Relaxed structures: Pb5STe4

Films of Pb5STe4 with (11-20) faces were cut to different thicknesses. Each has the bulk's composition, and bare surfaces. Indices refer to the conventional cell of the ordered crystal (R-3m). On the cubic axes of the simpler crystal in which S and Te aren't told apart, (11-20) is of the type {110}. The in-plane lattice was held at the bulk's, and all atoms relaxed.

The (11-20) surface of Pb5STe4 (R-3m), 4.5 Å film, relaxed in HSE06:
20
Lattice="18.6832 0.0049 0 -1.0995 7.7643 0 0 0 15.2389" pbc="T T F"
Te 1.696 1.533 6.416
Te 15.888 6.236 6.416
Te 12.474 3.153 6.482
Te 5.11 4.616 6.482
Pb 7.328 2.191 6.662
Pb 10.256 5.578 6.662
Pb 14.747 0.829 6.823
Pb -0.55 3.882 6.838
Pb 2.837 6.94 6.823
S 9.342 0.002 7.05
S 8.792 3.885 8.189
Pb 0 0 8.401
Pb 3.386 3.058 8.416
Pb 14.197 4.711 8.416
Pb 10.805 1.696 8.577
Pb 6.778 6.073 8.577
Te 5.659 0.734 8.757
Te 16.437 2.354 8.823
Te 1.146 5.416 8.823
Te 11.924 7.035 8.757

The (11-20) surface of Pb5STe4 (R-3m), 4.5 Å film, relaxed in PBEsol:
20
Lattice="18.4647 0.0011 0 -1.0882 7.6711 0 0 0 15.2389" pbc="T T F"
Te 1.675 1.524 6.348
Te 15.701 6.148 6.348
Te 12.327 3.092 6.43
Te 5.05 4.58 6.43
Pb 7.233 2.174 6.693
Pb 10.144 5.498 6.693
Pb 14.581 0.803 6.875
Pb -0.544 3.836 6.898
Pb 2.796 6.869 6.875
S 9.232 0.001 6.993
S 8.688 3.836 8.246
Pb 0 0 8.341
Pb 3.34 3.034 8.364
Pb 14.036 4.639 8.364
Pb 10.688 1.662 8.545
Pb 6.689 6.01 8.545
Te 5.594 0.745 8.809
Te 11.783 6.928 8.809
Te 16.245 2.312 8.891
Te 1.131 5.36 8.891

The (11-20) surface of Pb5STe4 (R-3m), 4.5 Å film, relaxed in r2SCAN:
20
Lattice="18.696 -0.0018 0 -1.103 7.7875 0 0 0 15.2389" pbc="T T F"
Te 1.7 1.54 6.411
Te 15.893 6.246 6.411
Te 12.47 3.149 6.484
Te 5.123 4.637 6.484
Pb 7.34 2.191 6.643
Pb 10.253 5.595 6.643
Pb 14.751 0.824 6.821
Pb -0.552 3.894 6.838
Pb 2.841 6.962 6.821
S 9.348 -0.001 7.059
S 8.796 3.893 8.18
Pb 0 0 8.4
Pb 3.393 3.068 8.418
Pb 14.2 4.718 8.418
Pb 10.805 1.701 8.596
Pb 6.788 6.084 8.596
Te 5.675 0.743 8.755
Te 16.444 2.352 8.828
Te 1.149 5.434 8.828
Te 11.918 7.043 8.755

The (11-20) surface of Pb5STe4 (R-3m), 6.7 Å film, relaxed in HSE06:
30
Lattice="18.6832 0.0049 0 -1.0995 7.7643 0 0 0 17.4778" pbc="T T F"
Te 12.602 3.109 6.408
Te 4.982 4.661 6.408
Te 1.612 1.598 6.465
Te 15.972 6.171 6.465
Pb 14.582 0.939 6.565
Pb -0.55 3.882 6.613
Pb 3.002 6.83 6.565
Pb 7.703 2.088 6.736
Pb 9.88 5.681 6.736
S 9.342 0.002 6.802
Pb 0 0 8.739
Te 5.698 0.84 8.739
Pb 11.129 1.748 8.739
Te 16.39 2.291 8.739
Pb 3.158 2.98 8.739
S 8.792 3.885 8.739
Pb 14.426 4.789 8.739
Te 1.194 5.478 8.739
Pb 6.455 6.022 8.739
Te 11.886 6.929 8.739
S 9.342 0.002 10.676
Pb 7.703 2.088 10.742
Pb 9.88 5.681 10.742
Pb 14.582 0.939 10.913
Pb -0.55 3.882 10.865
Pb 3.002 6.83 10.913
Te 1.612 1.598 11.013
Te 15.972 6.171 11.013
Te 12.602 3.109 11.07
Te 4.982 4.661 11.07

The (11-20) surface of Pb5STe4 (R-3m), 6.7 Å film, relaxed in PBEsol:
30
Lattice="18.4647 0.0011 0 -1.0882 7.6711 0 0 0 17.4778" pbc="T T F"
Te 1.643 1.543 6.498
Te 12.406 3.113 6.462
Te 4.971 4.559 6.462
Te 15.733 6.129 6.498
Pb 14.473 0.884 6.577
Pb -0.544 3.836 6.608
Pb 2.903 6.788 6.577
Pb 7.517 2.148 6.749
Pb 9.859 5.524 6.749
S 9.232 0.001 6.844
Pb 0 0 8.739
Te 5.577 0.787 8.739
Pb 10.876 1.639 8.739
Te 16.223 2.281 8.739
Pb 3.238 3.015 8.739
S 8.688 3.836 8.739
Pb 14.139 4.658 8.739
Te 1.153 5.391 8.739
Pb 6.501 6.033 8.739
Te 11.799 6.885 8.739
S 9.232 0.001 10.634
Pb 7.517 2.148 10.729
Pb 9.859 5.524 10.729
Pb 14.473 0.884 10.901
Pb -0.544 3.836 10.869
Pb 2.903 6.788 10.901
Te 1.643 1.543 10.98
Te 12.406 3.113 11.016
Te 4.971 4.559 11.016
Te 15.733 6.129 10.98

The (11-20) surface of Pb5STe4 (R-3m), 6.7 Å film, relaxed in r2SCAN:
30
Lattice="18.696 -0.0018 0 -1.103 7.7875 0 0 0 17.4778" pbc="T T F"
Te 12.595 3.113 6.403
Te 4.998 4.672 6.403
Te 1.622 1.6 6.461
Te 15.971 6.186 6.461
Pb 14.593 0.932 6.557
Pb -0.552 3.894 6.604
Pb 3 6.853 6.557
Pb 7.7 2.103 6.728
Pb 9.893 5.683 6.728
S 9.348 -0.001 6.805
Pb 0 0 8.739
Te 5.7 0.834 8.739
Pb 11.113 1.736 8.739
Te 16.401 2.295 8.739
Pb 3.18 2.999 8.739
S 8.796 3.893 8.739
Pb 14.413 4.787 8.739
Te 1.192 5.491 8.739
Pb 6.48 6.05 8.739
Te 11.893 6.951 8.739
S 9.348 -0.001 10.673
Pb 7.7 2.103 10.75
Pb 9.893 5.683 10.75
Pb 14.593 0.932 10.921
Pb -0.552 3.894 10.874
Pb 3 6.853 10.921
Te 1.622 1.6 11.017
Te 15.971 6.186 11.017
Te 12.595 3.113 11.075
Te 4.998 4.672 11.075

The (11-20) surface of Pb5STe4 (R-3m), 9.0 Å film, relaxed in HSE06:
40
Lattice="18.6832 0.0049 0 -1.0995 7.7643 0 0 0 19.7167" pbc="T T F"
Te 1.695 1.548 6.243
Te 15.889 6.221 6.243
Te 12.44 3.112 6.324
Te 5.144 4.658 6.324
Pb 14.768 0.83 6.611
Pb 7.399 2.251 6.632
Pb 10.185 5.518 6.632
Pb 2.816 6.939 6.611
Pb -0.55 3.882 6.658
S 9.342 0.002 6.833
Pb 0 0 8.268
Pb 3.388 3.09 8.283
S 8.792 3.885 8.317
Pb 14.196 4.679 8.283
Pb 10.831 1.638 8.457
Pb 6.753 6.132 8.457
Te 5.595 0.721 8.6
Te 11.988 7.048 8.6
Te 16.44 2.342 8.662
Te 1.144 5.427 8.662
Te 1.694 1.545 11.055
Te 12.538 3.166 11.117
Te 5.046 4.603 11.117
Te 15.89 6.224 11.055
Pb 7.302 2.249 11.26
Pb 10.281 5.52 11.26
S 9.342 0.002 11.4
Pb 14.746 0.797 11.434
Pb -0.55 3.882 11.449
Pb 2.838 6.973 11.434
S 8.792 3.885 12.884
Pb 0 0 13.059
Pb 10.735 1.636 13.085
Pb 3.365 3.057 13.106
Pb 14.218 4.712 13.106
Pb 6.849 6.134 13.085
Te 5.694 0.775 13.393
Te 11.89 6.994 13.393
Te 16.439 2.339 13.474
Te 1.145 5.43 13.474

The (11-20) surface of Pb5STe4 (R-3m), 9.0 Å film, relaxed in PBEsol:
40
Lattice="18.4647 0.0011 0 -1.0882 7.6711 0 0 0 19.7167" pbc="T T F"
Te 1.673 1.534 6.261
Te 15.703 6.138 6.261
Te 12.264 3.047 6.372
Te 5.113 4.625 6.372
Pb 14.604 0.821 6.706
Pb 2.772 6.851 6.706
S 9.232 0.001 6.834
Pb 7.32 2.265 6.79
Pb -0.544 3.836 6.774
Pb 10.057 5.408 6.79
Pb 0 0 8.303
Pb 3.348 3.07 8.313
Pb 14.029 4.602 8.313
Pb 10.682 1.569 8.533
Pb 6.694 6.103 8.533
S 8.688 3.836 8.57
Te 5.509 0.713 8.714
Te 11.867 6.959 8.714
Te 16.247 2.303 8.794
Te 1.129 5.369 8.794
Te 1.674 1.534 10.923
Te 15.703 6.139 10.923
Te 12.411 3.124 11.003
Te 4.965 4.548 11.003
S 9.232 0.001 11.147
Pb 7.238 2.267 11.183
Pb 10.138 5.405 11.183
Pb 14.573 0.767 11.404
Pb -0.544 3.836 11.414
Pb 2.804 6.905 11.404
Pb 0 0 12.943
Pb 10.601 1.572 12.927
S 8.688 3.836 12.883
Pb 6.776 6.1 12.927
Pb 3.316 3.016 13.011
Pb 14.06 4.656 13.011
Te 5.657 0.79 13.344
Te 11.72 6.882 13.344
Te 16.247 2.303 13.456
Te 1.129 5.37 13.456

The (11-20) surface of Pb5STe4 (R-3m), 9.0 Å film, relaxed in r2SCAN:
40
Lattice="18.696 -0.0018 0 -1.103 7.7875 0 0 0 19.7167" pbc="T T F"
Te 1.7 1.554 6.23
Te 15.893 6.231 6.23
Te 12.426 3.106 6.331
Te 5.167 4.68 6.331
Pb 14.775 0.83 6.599
Pb 7.417 2.268 6.644
Pb 10.176 5.518 6.644
Pb 2.818 6.955 6.599
Pb -0.552 3.894 6.652
S 9.348 -0.001 6.842
Pb 0 0 8.26
Pb 3.393 3.103 8.279
Pb 14.2 4.683 8.279
S 8.796 3.893 8.369
Pb 10.828 1.625 8.487
Pb 6.765 6.16 8.487
Te 5.598 0.723 8.595
Te 11.995 7.062 8.595
Te 16.449 2.341 8.663
Te 1.144 5.444 8.663
Te 1.695 1.551 11.054
Te 12.546 3.169 11.122
Te 5.047 4.617 11.122
Te 15.898 6.235 11.054
Pb 7.317 2.267 11.229
Pb 10.276 5.519 11.229
S 9.348 -0.001 11.348
Pb 14.752 0.789 11.438
Pb 2.841 6.997 11.438
Pb -0.552 3.894 11.456
S 8.796 3.893 12.875
Pb 0 0 13.065
Pb 10.727 1.624 13.073
Pb 3.369 3.062 13.118
Pb 14.224 4.724 13.118
Pb 6.866 6.162 13.073
Te 5.718 0.786 13.386
Te 11.875 6.999 13.386
Te 16.445 2.338 13.487
Te 1.148 5.448 13.487
